Relaxed structures: Ga2BAsSb2

Films of Ga2BAsSb2 with (100) faces were cut to different thicknesses. Each has the bulk's composition, and bare surfaces. Indices refer to the conventional cell of the ordered crystal (Imm2). The in-plane lattice was held at the bulk's, and all atoms relaxed.

Ga2BAsSb2 (Imm2), relaxed in LDA (CP2K):
{"group": "Imm2", "cell": {"a": 3.935, "b": 11.955, "c": 5.664}, "sites": [["As", "2a", 0, 0, 0.2934], ["B", "2b", 0, 0.5, 0.9848], ["Ga", "4d", 0, 0.1543, 0.0134], ["Sb", "4d", 0, 0.3489, 0.2225]]}

The (100) surface of Ga2BAsSb2 (Imm2), 4.0 Å film, relaxed in PBEsol (GPAW):
12
Lattice="5.7242 0 0 0 12.0584 0 0 0 14.9789" pbc="T T F"
Sb 3.91 1.807 6.122
Sb 3.91 10.252 6.122
As 4.373 6.029 6.589
B 2.986 0 7.071
Ga 3.144 4.03 7.316
Ga 3.144 8.029 7.316
Ga 0.282 1.999 7.663
Ga 0.282 10.059 7.663
B 0.124 6.029 7.908
As 1.51 0 8.39
Sb 1.048 4.223 8.857
Sb 1.048 7.836 8.857

The (100) surface of Ga2BAsSb2 (Imm2), 4.0 Å film, relaxed in LDA (CP2K):
12
Lattice="5.664 0 0 0 11.9548 0 0 0 14.9789" pbc="T T F"
Sb 3.87 1.804 6.134
Sb 3.87 10.151 6.134
As 4.325 5.977 6.602
B 2.956 0 7.068
Ga 3.11 4.004 7.319
Ga 3.11 7.951 7.319
Ga 0.278 1.974 7.66
Ga 0.278 9.981 7.66
B 0.124 5.977 7.911
As 1.493 0 8.377
Sb 1.038 4.174 8.845
Sb 1.038 7.781 8.845

The (100) surface of Ga2BAsSb2 (Imm2), 5.9 Å film, relaxed in PBEsol (GPAW):
18
Lattice="5.7242 0 0 0 12.0584 0 0 0 16.9579" pbc="T T F"
Sb 4.136 1.715 6.169
Sb 4.136 10.344 6.169
As 4.611 6.029 6.503
Ga 3.154 4.074 6.861
Ga 3.154 7.985 6.861
B 2.99 0 7.053
As 1.528 0 8.479
Ga 5.508 1.873 8.479
Sb 1.069 4.218 8.479
B 5.353 6.029 8.479
Sb 1.069 7.841 8.479
Ga 5.508 10.185 8.479
B 2.99 0 9.905
Ga 3.154 4.074 10.097
Ga 3.154 7.985 10.097
As 4.611 6.029 10.455
Sb 4.136 1.715 10.789
Sb 4.136 10.344 10.789

The (100) surface of Ga2BAsSb2 (Imm2), 5.9 Å film, relaxed in LDA (CP2K):
18
Lattice="5.664 0 0 0 11.9548 0 0 0 16.9579" pbc="T T F"
Sb 4.1 1.715 6.19
Sb 4.1 10.24 6.19
As 4.552 5.977 6.515
Ga 3.111 4.047 6.867
Ga 3.111 7.908 6.867
B 2.957 0 7.05
As 1.515 0 8.479
Ga 5.469 1.856 8.479
Sb 1.06 4.178 8.479
B 5.288 5.977 8.479
Sb 1.06 7.777 8.479
Ga 5.469 10.099 8.479
B 2.957 0 9.908
Ga 3.111 4.047 10.091
Ga 3.111 7.908 10.091
As 4.552 5.977 10.443
Sb 4.1 1.715 10.767
Sb 4.1 10.24 10.767

The (100) surface of Ga2BAsSb2 (Imm2), 7.9 Å film, relaxed in PBEsol (GPAW):
24
Lattice="5.7242 0 0 0 12.0584 0 0 0 18.9368" pbc="T T F"
Sb 4.098 1.705 6.167
Sb 4.098 10.353 6.167
As 4.656 6.029 6.57
Ga 3.224 4.082 6.943
Ga 3.224 7.977 6.943
B 3.017 0 7.142
Ga 5.638 1.877 8.355
Ga 5.638 10.181 8.355
Sb 1.139 4.219 8.484
B 5.488 6.029 8.498
Sb 1.139 7.84 8.484
As 1.572 0 8.587
As 4.434 6.029 10.35
B 2.626 0 10.439
Sb 4.001 1.81 10.453
Sb 4.001 10.248 10.453
Ga 2.776 4.152 10.582
Ga 2.776 7.906 10.582
B 0.155 6.029 11.795
Ga 0.362 1.948 11.994
Ga 0.362 10.111 11.994
As 1.793 0 12.367
Sb 1.236 4.324 12.769
Sb 1.236 7.735 12.769

The (100) surface of Ga2BAsSb2 (Imm2), 7.9 Å film, relaxed in LDA (CP2K):
24
Lattice="5.664 0 0 0 11.9548 0 0 0 18.9368" pbc="T T F"
Sb 4.06 1.706 6.197
Sb 4.06 10.249 6.197
As 4.606 5.977 6.595
Ga 3.179 4.059 6.948
Ga 3.179 7.896 6.948
B 2.978 0 7.145
Ga 5.586 1.863 8.366
Ga 5.586 10.092 8.366
Sb 1.134 4.178 8.493
B 5.429 5.977 8.513
Sb 1.134 7.776 8.493
As 1.548 0 8.584
B 2.597 0 10.424
Sb 3.966 1.799 10.444
As 4.38 5.977 10.353
Sb 3.966 10.156 10.444
Ga 2.754 4.115 10.571
Ga 2.754 7.84 10.571
B 0.146 5.977 11.792
Ga 0.347 1.919 11.989
Ga 0.347 10.036 11.989
As 1.774 0 12.342
Sb 1.228 4.272 12.74
Sb 1.228 7.683 12.74
